SnGeSb2SeTe4 (Cm)

This crystal was modelled from Ge2Sb2SeTe4 (Cm; itself made from Ge2Sb2Te5 by substitution) by replacing 50% of the Ge by Sn in an ordered pattern.

Method
Structure relaxed by r2SCAN in the program VASP. Relaxed separately: PBEsol (GPAW) and the machine-learned potential PET-OMat-S.

Computing times, on virtual CPUs of a shared server
Method | k-points | One run
r2SCAN (VASP) | 5×5×5 | not given
r2SCAN (GPAW) | 5×5×5 | 8.9 min on 8 CPUs
PBEsol (GPAW) | 5×5×5 | 5 min on 4 CPUs
mBJ (VASP) | 5×5×5 | not given
HSE03 (VASP) | 3×3×3 | not given
PET-OMat-S | n/a | under 1 s on 1 CPU
One run is the wall time to compute the 9-atom cell from scratch, at fixed geometry with those k-points, plus any analysis of its bands, orbitals and charges, which differs between methods.

A machine-learned potential finds that this structure, once disturbed, distorts and gains at least 12 meV per atom.

Structure
The crystal is monoclinic (Cm). Its primitive cell in POSCAR format:
SnGeSb2SeTe4
1.0
-4.995 -5.5935 -0.0274
-7.4991 -0.0094 -0.0274
6.2992 2.8249 -6.9239
Sn Ge Se Sb Te
1 1 1 2 4
Direct
0.5214 0.5214 0.0327
0.2774 0.2774 0.1925
0.8016 0.8016 0.2184
0.111 0.111 0.4256
0.9031 0.9031 0.5795
0.3871 0.3871 0.5712
0.1976 0.1976 0.7896
0.0026 0.0026 0.99
0.5982 0.5982 0.4004

Sn has 1 Se at 2.87 and 5 Te at 2.95 to 3.47 Å; Ge has 4 Te at 2.76 to 3.30 Å; Sb has 1 Se at 2.74 to 3.16 and 5 Te at 2.85 to 3.38 Å.

Stability
At 0 K, PET-OMat-S finds it unstable, with imaginary vibration at the zone centre (down to 103i cm⁻¹).

Properties
Property | r2SCAN | PBEsol | PET-OMat-S
Formation energy (eV/atom) | −0.110 | −0.118 | −0.142
Volume per atom (Å³) | 32.36 | 30.09 | 32.79

It has no band gap in r2SCAN.